Monoclinic La5Y3Bi4As2Te2 from first principles

This crystal was derived from La4Bi2AsTe (P2/m) by replacing 37.5% of the La by Y in an ordered pattern.

r2SCAN: meta-GGA DFT (our DFT code), gave the structure
HSE06: hybrid DFT (our DFT code), relaxed for itself
PBEsol: plane-wave DFT (our DFT code), relaxed for itself

Computing times, on virtual CPUs of a shared Intel Xeon server
Method | k-points | One run
r2SCAN (our DFT code) | 4×4×4 | 2.8 min on 4 CPUs
r2SCAN (VASP) | 4×4×4 | not given
PBEsol (our DFT code) | 4×4×4 | 3 min on 2 CPUs
HSEsol (our DFT code) | 4×4×4 | 4.4 min on 8 CPUs
HSE06 (our DFT code) | 4×4×4 | 3.8 min on 12 CPUs
One run is the wall time to compute the 16-atom cell from scratch, at fixed geometry with those k-points, plus any analysis of its bands, orbitals and charges, which differs between methods.

HSE06 tends to make a metal's bands too wide and its moments too large, so a GGA is often nearer to measurement. The density of states is a broadened average over interpolated bands, and can be 20% or more from the value at the Fermi level itself.

Property | Method and value
Formation energy (eV/atom) | r2SCAN gives −1.503, HSE06 gives −1.495, PBEsol gives −1.271
Volume per atom (Å³) | r2SCAN gives 32.46, HSE06 gives 32.07, PBEsol gives 31.07
Density of states within 0.4 eV of E_F (states/eV per atom) | r2SCAN gives 0.33, HSE06 gives 0.28, PBEsol gives 0.35

It has no band gap in r2SCAN, and the states at the Fermi level are mainly La d and Y d. It has none in HSEsol or HSE06 either.

At 0 K, the machine-learned potential MACE-MPA-0 finds no imaginary vibration at the zone centre. Its r2SCAN energy of mixing from La4Bi2AsTe and Y4Bi2AsTe in the P2/m structure is +22 meV/atom.

The crystal is monoclinic (Cm). Its primitive cell in POSCAR format:
La5Y3Bi4As2Te2
1.0
-7.8074 4.5005 0.0083
-7.8074 -4.5005 0.0083
5.2016 0 7.3838
As Te La Y Bi
2 2 5 3 4
Direct
0.0046 0.5046 0.005
0.5001 0.0001 0.0006
0.0063 0.9941 0.4948
0.4941 0.5063 0.4948
0.2509 0.2504 0.7653
0.7504 0.7509 0.7653
0.7502 0.7503 0.2364
0.2503 0.2502 0.2364
0.7563 0.2563 0.7579
0.2408 0.7408 0.2373
0.742 0.242 0.2369
0.258 0.758 0.764
0.0041 0.9965 0.0047
0.4965 0.5041 0.0047
0.4954 0.9954 0.4957
0 0.5 0.5004